Computed properties of SnGe4S5 (I4/mmm)

SnGe4S5 was modelled from SnGe4Se5 (I4/mmm; itself made from GeSe by substitution) by replacing Se by S.

Method
We optimised the atoms and lattice with plane-wave PBE in VASP, keeping the symmetry. For comparison we relaxed it with the machine-learned potential MACE-MPA-0.

Computing times, on virtual CPUs of a shared server
Method | k-points | One run
PBE (VASP) | 6×6×6 | 3.8 min on 1 CPU
r2SCAN (VASP) | 6×6×6 | 11 min on 1 CPU
MACE-MPA-0 | n/a | under 1 s on 1 CPU
One run is the wall time to compute the 10-atom cell from scratch, at fixed geometry with those k-points, plus any analysis of its bands, orbitals and charges, which differs between methods.

A machine-learned potential finds that this structure, once disturbed, distorts and gains at least 43 meV per atom. The formation energy's elemental references include the S8 molecule.

Structure
The crystal is tetragonal (I4/mmm). Its primitive cell in fractional coordinates:
a, b, c = 3.912, 3.912, 14.301 Å; α, β, γ = 97.86°, 82.14°, 90°
Ge 0.8933 0.1067 0.2134
Ge 0.3044 0.6956 0.3913
Ge 0.6956 0.3044 0.6087
Ge 0.1067 0.8933 0.7866
S 0.8034 0.1966 0.3931
S 0.1966 0.8034 0.6069
S 0.6058 0.3942 0.7885
S 0 0 0
S 0.3942 0.6058 0.2115
Sn 0.5 0.5 0

Sn has 6 S at 2.77 to 2.97 Å; Ge has 6 S at 2.52 to 3.02 Å.

Properties
Method | Formation energy (eV/atom) | Volume per atom (Å³)
PBE | −0.229 | 21.48
MACE-MPA-0 | −0.236 | 21.64

It has no band gap in PBE.

Stability
At 0 K, MACE-MPA-0 finds it unstable, with imaginary vibration at the zone centre (down to 106i cm⁻¹).